Relaxed structures: ScMo5

Hydrostatic pressure was applied to ScMo5. The atoms and the lattice relaxed at each pressure.

ScMo5 (C2/m), relaxed in r2SCAN+D3(BJ) (our DFT code):
{"group": "C2/m", "cell": {"a": 10.102, "b": 3.163, "c": 6.332, "beta": 108.47}, "sites": [["Mo", "2c", 0, 0, 0.5], ["Mo", "4i", 0.173, 0.5, 0.8302], ["Mo", "4i", 0.1731, 0.5, 0.3436], ["Sc", "2a", 0, 0, 0]]}

ScMo5 (C2/m), relaxed in OFR2 (VASP):
{"group": "C2/m", "cell": {"a": 10.111, "b": 3.165, "c": 6.34, "beta": 108.47}, "sites": [["Mo", "2c", 0, 0, 0.5], ["Mo", "4i", 0.1731, 0.5, 0.3438], ["Mo", "4i", 0.1732, 0.5, 0.8299], ["Sc", "2a", 0, 0, 0]]}

ScMo5 (C2/m), relaxed in WC (SIESTA):
{"group": "C2/m", "cell": {"a": 10.099, "b": 3.164, "c": 6.344, "beta": 108.5}, "sites": [["Mo", "2c", 0, 0, 0.5], ["Mo", "4i", 0.1725, 0.5, 0.3431], ["Mo", "4i", 0.1726, 0.5, 0.8302], ["Sc", "2a", 0, 0, 0]]}

ScMo5 (C2/m), at 3 GPa, relaxed in r2SCAN (our DFT code):
{"group": "C2/m", "cell": {"a": 10.106, "b": 3.165, "c": 6.335, "beta": 108.48}, "sites": [["Mo", "2c", 0, 0, 0.5], ["Mo", "4i", 0.1731, 0.5, 0.8302], ["Mo", "4i", 0.1731, 0.5, 0.3437], ["Sc", "2a", 0, 0, 0]]}

ScMo5 (C2/m), at 3 GPa, relaxed in PBEsol (our DFT code):
{"group": "C2/m", "cell": {"a": 10.023, "b": 3.14, "c": 6.287, "beta": 108.46}, "sites": [["Mo", "2c", 0, 0, 0.5], ["Mo", "4i", 0.1724, 0.5, 0.8305], ["Mo", "4i", 0.1725, 0.5, 0.3427], ["Sc", "2a", 0, 0, 0]]}

ScMo5 (C2/m), at 3 GPa, relaxed in r2SCAN+D3(BJ) (our DFT code):
{"group": "C2/m", "cell": {"a": 10.055, "b": 3.15, "c": 6.303, "beta": 108.46}, "sites": [["Mo", "2c", 0, 0, 0.5], ["Mo", "4i", 0.1728, 0.5, 0.8304], ["Mo", "4i", 0.1728, 0.5, 0.3431], ["Sc", "2a", 0, 0, 0]]}

ScMo5 (C2/m), at 3 GPa, relaxed in HSE06 (our DFT code):
{"group": "C2/m", "cell": {"a": 10.083, "b": 3.149, "c": 6.317, "beta": 108.55}, "sites": [["Mo", "2c", 0, 0, 0.5], ["Mo", "4i", 0.1736, 0.5, 0.83], ["Mo", "4i", 0.1739, 0.5, 0.3447], ["Sc", "2a", 0, 0, 0]]}

ScMo5 (C2/m), at 3 GPa, relaxed in WC (SIESTA):
{"group": "C2/m", "cell": {"a": 10.054, "b": 3.151, "c": 6.315, "beta": 108.5}, "sites": [["Mo", "2c", 0, 0, 0.5], ["Mo", "4i", 0.1723, 0.5, 0.3427], ["Mo", "4i", 0.1724, 0.5, 0.8305], ["Sc", "2a", 0, 0, 0]]}

ScMo5 (C2/m), at 6 GPa, relaxed in r2SCAN (our DFT code):
{"group": "C2/m", "cell": {"a": 10.059, "b": 3.152, "c": 6.306, "beta": 108.47}, "sites": [["Mo", "2c", 0, 0, 0.5], ["Mo", "4i", 0.1728, 0.5, 0.3432], ["Mo", "4i", 0.1728, 0.5, 0.8304], ["Sc", "2a", 0, 0, 0]]}

ScMo5 (C2/m), at 6 GPa, relaxed in PBEsol (our DFT code):
{"group": "C2/m", "cell": {"a": 9.978, "b": 3.128, "c": 6.259, "beta": 108.46}, "sites": [["Mo", "2c", 0, 0, 0.5], ["Mo", "4i", 0.1722, 0.5, 0.8308], ["Mo", "4i", 0.1723, 0.5, 0.3423], ["Sc", "2a", 0, 0, 0]]}

ScMo5 (C2/m), at 6 GPa, relaxed in r2SCAN+D3(BJ) (our DFT code):
{"group": "C2/m", "cell": {"a": 10.01, "b": 3.137, "c": 6.275, "beta": 108.45}, "sites": [["Mo", "2c", 0, 0, 0.5], ["Mo", "4i", 0.1725, 0.5, 0.8307], ["Mo", "4i", 0.1726, 0.5, 0.3427], ["Sc", "2a", 0, 0, 0]]}

ScMo5 (C2/m), at 6 GPa, relaxed in HSE06 (our DFT code):
{"group": "C2/m", "cell": {"a": 10.038, "b": 3.136, "c": 6.29, "beta": 108.53}, "sites": [["Mo", "2c", 0, 0, 0.5], ["Mo", "4i", 0.1734, 0.5, 0.8302], ["Mo", "4i", 0.1736, 0.5, 0.3443], ["Sc", "2a", 0, 0, 0]]}

ScMo5 (C2/m), at 6 GPa, relaxed in WC (SIESTA):
{"group": "C2/m", "cell": {"a": 10.013, "b": 3.139, "c": 6.288, "beta": 108.5}, "sites": [["Mo", "2c", 0, 0, 0.5], ["Mo", "4i", 0.172, 0.5, 0.3423], ["Mo", "4i", 0.1722, 0.5, 0.8308], ["Sc", "2a", 0, 0, 0]]}

ScMo5 (C2/m), at 12 GPa, relaxed in r2SCAN (our DFT code):
{"group": "C2/m", "cell": {"a": 9.973, "b": 3.128, "c": 6.254, "beta": 108.47}, "sites": [["Mo", "2c", 0, 0, 0.5], ["Mo", "4i", 0.1723, 0.5, 0.3424], ["Mo", "4i", 0.1724, 0.5, 0.8309], ["Sc", "2a", 0, 0, 0]]}

ScMo5 (C2/m), at 12 GPa, relaxed in PBEsol (our DFT code):
{"group": "C2/m", "cell": {"a": 9.895, "b": 3.105, "c": 6.21, "beta": 108.46}, "sites": [["Mo", "2c", 0, 0, 0.5], ["Mo", "4i", 0.1718, 0.5, 0.8312], ["Mo", "4i", 0.1718, 0.5, 0.3416], ["Sc", "2a", 0, 0, 0]]}

ScMo5 (C2/m), at 12 GPa, relaxed in r2SCAN+D3(BJ) (our DFT code):
{"group": "C2/m", "cell": {"a": 9.927, "b": 3.114, "c": 6.225, "beta": 108.45}, "sites": [["Mo", "2c", 0, 0, 0.5], ["Mo", "4i", 0.1721, 0.5, 0.342], ["Mo", "4i", 0.1721, 0.5, 0.8311], ["Sc", "2a", 0, 0, 0]]}

ScMo5 (C2/m), at 12 GPa, relaxed in OFR2 (VASP):
{"group": "C2/m", "cell": {"a": 9.933, "b": 3.116, "c": 6.232, "beta": 108.46}, "sites": [["Mo", "2c", 0, 0, 0.5], ["Mo", "4i", 0.1721, 0.5, 0.3422], ["Mo", "4i", 0.1722, 0.5, 0.8308], ["Sc", "2a", 0, 0, 0]]}

ScMo5 (C2/m), at 12 GPa, relaxed in HSE06 (our DFT code):
{"group": "C2/m", "cell": {"a": 9.955, "b": 3.113, "c": 6.24, "beta": 108.51}, "sites": [["Mo", "2c", 0, 0, 0.5], ["Mo", "4i", 0.173, 0.5, 0.8306], ["Mo", "4i", 0.1732, 0.5, 0.3435], ["Sc", "2a", 0, 0, 0]]}

ScMo5 (C2/m), at 12 GPa, relaxed in WC (SIESTA):
{"group": "C2/m", "cell": {"a": 9.924, "b": 3.117, "c": 6.239, "beta": 108.51}, "sites": [["Mo", "2c", 0, 0, 0.5], ["Mo", "4i", 0.1716, 0.5, 0.3415], ["Mo", "4i", 0.1717, 0.5, 0.8311], ["Sc", "2a", 0, 0, 0]]}
